Relaxed structures: Sn2SeTe

One point defect at a time was put into Sn2SeTe: Sn vacancy; Se vacancy; Se interstitial. The perfect cell has 28 atoms. Its lattice was held, and the atoms relaxed.

A neutral Se interstitial in Sn2SeTe (R-3m), 28-atom cell, relaxed in PBEsol (VASP):
29
Lattice="6.4971 -1.2504 -7.0388 -4.3314 -5.0015 -7.0388 -2.1657 6.2518 -7.0388" pbc="T T T"
Sn -0.093 0.123 -15.939
Te 2.181 1.109 -14.159
Te -0.165 -2.366 -14.006
Te -2.314 1.445 -13.871
Se 2.248 -4.969 -13.561
Sn 0.187 2.51 -12.269
Sn -0.23 -4.84 -12.181
Sn 2.15 -1.181 -12.148
Sn -2.204 -1.057 -12.126
Sn 4.473 2.342 -12.062
Sn -4.107 2.887 -11.878
Se 2.345 3.636 -10.742
Se -0.016 0.019 -10.555
Se -4.488 0.29 -10.639
Se -1.66 3.788 -10.626
Se 4.402 -0.195 -10.476
Se 1.649 -3.732 -10.419
Se -2.342 -3.668 -10.345
Sn 4.061 -2.695 -9.23
Sn 2.247 1.28 -8.954
Sn 0.366 5.052 -9.006
Sn -4.335 -2.142 -8.897
Sn -2.033 1.396 -8.926
Sn -0.137 -2.34 -8.833
Te -2.191 5.203 -7.51
Te 2.248 -1.359 -7.177
Te 0.142 2.429 -7.088
Te -2.198 -1.023 -6.977
Sn 0.124 0.066 -5.109
